TlVOF4 (P21/c)

The starting structure is that of AgVOF4 (P21/c), with Ag replaced by Tl.

VASP relaxed the atoms and the lattice in PBE+U, with PBE PAW potentials (O, F, V_pv, Tl_d), a 520 eV cutoff, Gaussian smearing of 0.05 eV, U = 3.25 eV on V d and 4×4×2 k-points along the computed cell's own vectors. r2SCAN was run once at that geometry, with no U, from the same starting spins. The spins are collinear and spin–orbit coupling is left out, so no moment has an orbital part. An atom's moment is the part within a sphere round it, so the atoms' moments needn't add up to the cell's.

Computing times, on virtual CPUs of a shared Intel Xeon server
Method | k-points | Work | Runs | Total CPU time
PBE+U (VASP) | 4×4×2 | 1 cell of 28 atoms, relaxed | 4 | 7.4 h
r2SCAN (VASP) | 4×4×2 | 1 cell of 28 atoms, fixed geometry | 1 | 4.1 h
A total includes any relaxation, mostly from another method's geometry, and further runs for band edges, spin states, other properties or references, whose cells and meshes can differ.

The PBE+U formation energy is against the pure elements, each relaxed by the same method but with no U on V. It includes the fitted corrections of Wang et al. (2021) that the Materials Project uses: −0.687 eV for each O, −0.462 eV for each F and −1.700 eV for each V. In a test on known compounds, such values lay typically 0.05 eV per atom from measured enthalpies, and over 0.18 in one case of ten. It doesn't show whether the crystal is stable against other compounds.

The crystal is monoclinic, P21/c (No. 14), with a = 6.255 Å, b = 5.438 Å, c = 14.880 Å, β = 101.2°. These and the sites are of the conventional cell, and the computed one has 28 atoms.

Element | Site | Position | Spin moment in PBE+U (μB) | Spin moment in r2SCAN (μB)
O | 4e | 0.3155, 0.3284, 0.4270 | 0.00 | 0.00
F | 4e | 0.1099, 0.9560, 0.1194 | 0.00 | 0.00
F | 4e | 0.6363, 0.1616, 0.2020 | 0.00 | 0.00
F | 4e | 0.8306, 0.2963, 0.0739 | 0.00 | 0.00
F | 4e | 0.0860, 0.3245, 0.2526 | 0.00 | 0.00
V | 4e | 0.8366, 0.0139, 0.1425 | 0.00 | 0.00
Tl | 4e | 0.3112, 0.4846, 0.1100 | 0.00 | 0.00

Net spin moment of the 28-atom cell: PBE+U gives 0.00 μB, r2SCAN gives 0.00 μB
Formation energy: PBE+U gives −2.649 eV/atom
Volume: PBE+U gives 17.73 Å³ per atom

In PBE+U the state given has no atom with a moment of 0.1 μB or more, and a gap at the computed k-points. Its spins started with sizes of 3 μB on V. The crystal was first relaxed from a start with parallel spins, and two other patterns of signs were then tried at that geometry. Both ended with much the same moments as the first. An order that wasn't tried may lie lower. The relaxation kept the symmetry of the atoms and their starting spins. Any distortions of under 0.02 Å were then averaged out.